BaTaBiO6 (P312)

BaTaBiO6 was modelled from BaVAsO6 (P312) by replacing As by Bi, then replacing V by Ta.

Method
r2SCAN: meta-GGA DFT (our DFT code), gave the structure
HSE06: hybrid DFT (our DFT code), relaxed for itself
PBEsol: plane-wave DFT (our DFT code), relaxed for itself

Computing times, on virtual CPUs of a shared AMD EPYC server
Method | k-points | One run
r2SCAN (our DFT code) | 6×6×5 | 45 s on 1 CPU
PBEsol (our DFT code) | 6×6×5 | 24 s on 1 CPU
r2SCAN+D3(BJ)-ATM (our DFT code) | 6×6×5 | 28 s on 1 CPU
MS-PBEl (VASP) | 6×6×5 | not given
HSE06 (our DFT code) | 3×3×3 | 45 s on 1 CPU
r2SCAN0+SOC (our DFT code) | 3×3×3 | 5.2 min on 2 CPUs
One run is the wall time to compute the 9-atom cell from scratch, at fixed geometry with those k-points, plus any analysis of its bands, orbitals and charges, which differs between methods. Semilocal runs correct the energies, forces and stresses of HSE06 (our DFT code) and r2SCAN0+SOC (our DFT code) for a coarse k-mesh, and a single run's time leaves them out.

Spin-orbit coupling is left out of the properties listed below, though the crystal holds Bi. The HSE06 k-mesh is coarse, which can put its gap about 0.05 eV off.

Structure
The crystal is trigonal (P312). Its primitive cell in extended XYZ format, in Å:
9
Lattice="5.5154 0 0 -2.7577 4.7765 0 0 0 5.6808" pbc="T T T"
O -0.604 4.708 3.985
O -1.018 1.9 3.985
O 1.621 2.945 3.985
O -1.621 2.945 1.696
O 0.604 4.708 1.696
O 1.018 1.9 1.696
Ta 0 3.184 2.84
Bi 2.758 1.592 2.84
Ba 0 0 0

Properties
Band gap (eV): r2SCAN gives 1.94, HSE06 gives 3.02, PBEsol gives 1.46
Formation energy (eV/atom): r2SCAN gives −2.339, HSE06 gives −2.178, PBEsol gives −2.205
Volume per atom (Å³): r2SCAN gives 16.63, HSE06 gives 16.56, PBEsol gives 16.44
Mean static permittivity: r2SCAN gives 15.2, PBEsol gives 16.3
Bulk modulus (GPa): HSE06 gives 84, PBEsol gives 81

In r2SCAN the gap is indirect; the valence edge is mainly O p; the conduction edge is mainly O p and Bi s. r2SCAN0 typically makes a semiconductor's gap 0.7 eV too wide. The hybrid r2SCAN0+SOC in our DFT code disagrees on the band gap, giving 4.17 eV.

Stability
At 0 K, r2SCAN finds no imaginary vibration at the zone centre, though the machine-learned potential PET-MAD-S 1.6+D3(BJ) finds a vibration that is very soft or unstable.